TiPd2Sn (I4/mmm)

The starting structure is a calculated one from the Alexandria database (agm002358284).

Structure relaxed by PBEsol in our DFT code. Relaxed separately: the machine-learned potential PET-MAD-S 1.6.

Computing times, on virtual CPUs of a shared AMD EPYC server
Method | k-points | One run
PBEsol (our DFT code) | 12×12×12 | 28 s on 1 CPU
r2SCAN (our DFT code) | 12×12×12 | 23 s on 1 CPU
MS1 (VASP) | 12×12×12 | not given
HISS (our DFT code) | 10×10×10 | 52 s on 8 CPUs
HSE06 (our DFT code) | 10×10×10 | 50 s on 8 CPUs
PET-MAD-S 1.6 | n/a | under 1 s on 1 CPU
One run is the wall time to compute the 4-atom cell from scratch, at fixed geometry with those k-points, plus any analysis of its bands, orbitals and charges, which differs between methods.

The plasma energy is the unscreened one, from the bands' slopes on the Fermi surface, which was sampled on a fine grid of its own, and not on the k-mesh. It is not the plasmon's energy, which is shifted by transitions between bands. Among metals that have been measured, Drude fits to optical data mostly come within 10% of such values for simple and noble metals. They are up to about 40% lower for transition metals and their compounds, and lower still for strongly correlated ones. The mean over directions is a root mean square. The product ρλ of resistivity and mean free path follows from the Fermi surface alone, which was sampled on a fine grid of its own, and not on the k-mesh. It assumes one mean free path λ for all electrons, and gives neither ρ nor λ by itself. The smaller it is, the less resistivity a thin film's or wire's surfaces add. As a guide to real films it is rough: among metals that have been measured, fits to resistivity against thickness match it for some, and are larger for most, at times tenfold. The mean over directions is a harmonic one.

The crystal is tetragonal (I4/mmm). Its primitive cell in extended XYZ format, in Å:
4
Lattice="-2.1248 2.1248 3.5798 2.1248 -2.1248 3.5798 2.1248 2.1248 -3.5798" pbc="T T T"
Ti 0 0 0
Pd 0 2.125 1.79
Pd 2.125 0 1.79
Sn 0 0 3.58

Method | Formation energy (eV/atom) | Volume per atom (Å³) | Drude plasma energy (mean over directions), in eV | Resistivity times mean free path, ρλ (mean over directions), in 10⁻¹⁶ Ω m²
PBEsol | −0.653 | 16.16 | 2.85 | 19.7
PET-MAD-S 1.6 | −0.616 | 16.53 | n/a | n/a

It has no band gap in PBEsol, and the states at the Fermi level are mainly Ti d and Pd d. It has none in HISS or HSE06 either.

The measured lattice constant a is 4.5882 Å (Su et al., 2023), while PBEsol gives 4.250 Å. The measured lattice constant c is 6.0451 Å (Su et al., 2023), while PBEsol gives 7.160 Å. The measured volume per atom is 15.91 Å³ (Su et al., 2023), while PBEsol gives 16.16 Å³. The measured Debye temperature is 237 K from the heat capacity (Su et al., 2023), while PBEsol gives 221 K. The Debye temperature follows from the speeds of sound in a polycrystal at 0 K. In tests on known crystals, the value measured from the low-temperature heat capacity was mostly within 10% of DFT's, but in a few cases 40% lower.

At 0 K, r2SCAN in our DFT code finds no imaginary vibration at the zone centre, though PET-MAD-S 1.6 finds it unstable, with imaginary vibration in a supercell of 32 atoms (down to 25i cm⁻¹).